Crystal record: Pb5Si3 (Amm2)

Pb5Si3 was derived from Ge5Si3 (Amm2; itself made from Ge by substitution) by replacing Ge by Pb.

Method
We optimised the atoms and lattice with plane-wave r2SCAN in our DFT code, keeping the symmetry. For comparison we relaxed it with the hybrid HSE06 (our DFT code), PBEsol (our DFT code) and the machine-learned potential PET-OMAD-S.

Computing times, on virtual CPUs of a shared AMD EPYC server
Method | k-points | One run
r2SCAN (our DFT code) | 10×6×6 | 3 min on 1 CPU
PBEsol (our DFT code) | 10×6×6 | 1.9 min on 1 CPU
r2SCAN+SOC (our DFT code) | 10×6×6 | 3.3 min on 2 CPUs
TASK (VASP) | 10×6×6 | not given
HSE06 (our DFT code) | 10×6×6 | 94 s on 12 CPUs
PET-OMAD-S | n/a | under 1 s on 1 CPU
One run is the wall time to compute the 8-atom cell from scratch, at fixed geometry with those k-points, plus any analysis of its bands, orbitals and charges, which differs between methods.

The cell's proportions changed by 26% as it relaxed. A machine-learned potential finds that this structure, once disturbed, distorts and gains at least 67 meV per atom. HSE06 tends to make a metal's bands too wide and its moments too large, so a GGA is often nearer to measurement. The density of states is a broadened average over interpolated bands, and can be 20% or more from the value at the Fermi level itself.

Structure
The crystal is orthorhombic (Amm2). Its primitive cell in extended XYZ format, in Å:
8
Lattice="4.5018 0 0 0 4.0234 7.1443 0 -4.0234 7.1443" pbc="T T T"
Si 0 0 13.807
Si 0 -2.057 5.447
Si 0 2.057 5.447
Pb 2.251 0 1.127
Pb 2.251 -1.619 3.947
Pb 2.251 1.619 3.947
Pb 0 0 7.149
Pb 2.251 0 9.14

Stability
At 0 K, r2SCAN finds a vibration that is very soft or unstable. In r2SCAN it is unstable against its elements.

Properties
Method | Formation energy (eV/atom) | Volume per atom (Å³) | Density of states at E_F (states/eV per atom) | Highest phonon at Γ (cm⁻¹)
r2SCAN | 0.339 | 32.35 | 0.42 | 446
HSE06 | 0.397 | 32.17 | 0.39 | 447
PBEsol | 0.396 | 31.75 | 0.44 | 445
PET-OMAD-S | 0.385 | 32.19 | n/a | 439

It has no band gap in r2SCAN, and the states at the Fermi level are mainly Pb p and Si p. It has none in HSE06 either.